Relaxed structures: Zr3Ir2Cu

A uniaxial stress strained Zr3Ir2Cu along [001]. Positive strain is tensile. The atoms and the rest of the lattice relaxed, so that the only stress is the imposed one.

Zr3Ir2Cu (Cmmm), relaxed in PBEsol (GPAW):
{"group": "Cmmm", "cell": {"a": 4.532, "b": 13.665, "c": 3.327}, "sites": [["Cu", "2c", 0, 0.5, 0.5], ["Ir", "4j", 0, 0.1665, 0.5], ["Zr", "2a", 0, 0, 0], ["Zr", "4i", 0, 0.3348, 0]]}

Zr3Ir2Cu (Cmmm), -1.5% uniaxial strain along [001], relaxed in r2SCAN (VASP):
{"group": "Cmmm", "cell": {"a": 4.606, "b": 13.875, "c": 3.3}, "sites": [["Cu", "2c", 0, 0.5, 0.5], ["Ir", "4j", 0, 0.167, 0.5], ["Zr", "2a", 0, 0, 0], ["Zr", "4i", 0, 0.3351, 0]]}

Zr3Ir2Cu (Cmmm), -1.5% uniaxial strain along [001], relaxed in PBEsol (GPAW):
{"group": "Cmmm", "cell": {"a": 4.562, "b": 13.746, "c": 3.277}, "sites": [["Cu", "2c", 0, 0.5, 0.5], ["Ir", "4j", 0, 0.1667, 0.5], ["Zr", "2a", 0, 0, 0], ["Zr", "4i", 0, 0.3347, 0]]}

Zr3Ir2Cu (Cmmm), -3% uniaxial strain along [001], relaxed in r2SCAN (VASP):
{"group": "Cmmm", "cell": {"a": 4.642, "b": 13.967, "c": 3.25}, "sites": [["Cu", "2c", 0, 0.5, 0.5], ["Ir", "4j", 0, 0.1674, 0.5], ["Zr", "2a", 0, 0, 0], ["Zr", "4i", 0, 0.3353, 0]]}

Zr3Ir2Cu (Cmmm), -3% uniaxial strain along [001], relaxed in PBEsol (GPAW):
{"group": "Cmmm", "cell": {"a": 4.598, "b": 13.832, "c": 3.228}, "sites": [["Cu", "2c", 0, 0.5, 0.5], ["Ir", "4j", 0, 0.1673, 0.5], ["Zr", "2a", 0, 0, 0], ["Zr", "4i", 0, 0.335, 0]]}

Zr3Ir2Cu (Cmmm), -4.5% uniaxial strain along [001], relaxed in r2SCAN (VASP):
{"group": "Cmmm", "cell": {"a": 4.689, "b": 14.063, "c": 3.199}, "sites": [["Cu", "2c", 0, 0.5, 0.5], ["Ir", "4j", 0, 0.1684, 0.5], ["Zr", "2a", 0, 0, 0], ["Zr", "4i", 0, 0.3358, 0]]}

Zr3Ir2Cu (Cmmm), -4.5% uniaxial strain along [001], relaxed in PBEsol (GPAW):
{"group": "Cmmm", "cell": {"a": 4.639, "b": 13.94, "c": 3.178}, "sites": [["Cu", "2c", 0, 0.5, 0.5], ["Ir", "4j", 0, 0.1684, 0.5], ["Zr", "2a", 0, 0, 0], ["Zr", "4i", 0, 0.3356, 0]]}

Zr3Ir2Cu (Cmmm), -4.5% uniaxial strain along [001], other dimensions held, relaxed in r2SCAN (VASP):
{"group": "Cmmm", "cell": {"a": 4.575, "b": 13.807, "c": 3.199}, "sites": [["Cu", "2c", 0, 0.5, 0.5], ["Ir", "4j", 0, 0.1678, 0.5], ["Zr", "2a", 0, 0, 0], ["Zr", "4i", 0, 0.3363, 0]]}

Zr3Ir2Cu (Cmmm), -4.5% uniaxial strain along [001], other dimensions held, relaxed in PBEsol (GPAW):
{"group": "Cmmm", "cell": {"a": 4.532, "b": 13.666, "c": 3.178}, "sites": [["Cu", "2c", 0, 0.5, 0.5], ["Ir", "4j", 0, 0.1678, 0.5], ["Zr", "2a", 0, 0, 0], ["Zr", "4i", 0, 0.336, 0]]}
